Relaxed structures: MnPdTe4

In MnPdTe4, a fraction x of the Pd atoms was replaced by Pt. Every composition used one cell of 12 atoms with 2 of these sites, and the atoms and the lattice relaxed.

MnPdTe4 (P2/m), spin-polarized, relaxed in PBEsol (GPAW):
{"group": "P2/m", "cell": {"a": 5.385, "b": 3.888, "c": 6.842, "beta": 90.91}, "sites": [["Mn", "1a", 0, 0, 0], ["Pd", "1f", 0, 0.5, 0.5], ["Te", "2m", 0.2551, 0, 0.3244], ["Te", "2n", 0.2623, 0.5, 0.8427]]}

MnPtTe4 (P2/m), spin-polarized, relaxed in PBEsol (GPAW):
{"group": "P2/m", "cell": {"a": 5.386, "b": 3.905, "c": 6.857, "beta": 90.41}, "sites": [["Mn", "1a", 0, 0, 0], ["Pt", "1f", 0, 0.5, 0.5], ["Te", "2m", 0.2542, 0, 0.3245], ["Te", "2n", 0.2571, 0.5, 0.8393]]}
